Computed properties of Sn3SiSe8 (C222)

This crystal was modelled from Sn3GeO8 (C222; itself made from SnO2 by substitution) by replacing Ge by Si, then replacing O by Se.

Method
r2SCAN: meta-GGA DFT (our DFT code), gave the structure
HSE06: hybrid DFT (our DFT code), at the r2SCAN geometry
PBEsol: plane-wave DFT (our DFT code), relaxed for itself
MACE-MPA-0: machine-learned potential, relaxed for itself

Computing times, on virtual CPUs of a shared AMD EPYC server
Method | k-points | One run
r2SCAN (our DFT code) | 5×5×5 | 2.7 min on 1 CPU
r2SCAN (VASP) | 5×5×5 | not given
PBEsol (our DFT code) | 5×5×5 | 1.7 min on 1 CPU
SCAN+rVV10 (VASP) | 5×5×5 | not given
r2SCAN (our DFT code, second run) | 5×5×5 | 1.7 min on 1 CPU
HSE06 (our DFT code) | 5×5×5 | 1.9 min on 8 CPUs
MACE-MPA-0 | n/a | under 1 s on 1 CPU
One run is the wall time to compute the 12-atom cell from scratch, at fixed geometry with those k-points, plus any analysis of its bands, orbitals and charges, which differs between methods.

The cell's proportions changed by 32% as it relaxed. A machine-learned potential finds that this structure, once disturbed, distorts and gains at least 219 meV per atom. The density of states is a broadened average over interpolated bands, and can be 20% or more from the value at the Fermi level itself.

Structure
{"space_group": "C222 (No. 21)", "abc_angstrom": [7.803, 10.786, 7.829], "angles": [90, 90, 90], "sites": [["Se", "4g", 0, 0.234, 0], ["Se", "8l", 0.2586, 0.0146, 0.2633], ["Se", "4h", 0, 0.2857, 0.5], ["Si", "2c", 0, 0.5, 0.5], ["Sn", "4k", 0.25, 0.25, 0.256], ["Sn", "2a", 0, 0, 0]]}

Properties
Property | r2SCAN | HSE06 | PBEsol | MACE-MPA-0
Band gap (eV) | 0.35 | 0.89 | 0.00 | n/a
Formation energy (eV/atom) | −0.153 | n/a | −0.103 | −0.109
Volume per atom (Å³) | 27.45 | n/a | 26.40 | 27.23
Density of states within 0.4 eV of E_F (states/eV per atom) | n/a | n/a | 0.37 | n/a

In r2SCAN the gap is indirect; the valence edge is mainly Se p; the conduction edge is mainly Se p.

Stability
At 0 K, MACE-MPA-0 finds it unstable, with imaginary vibration at the zone centre (down to 162i cm⁻¹).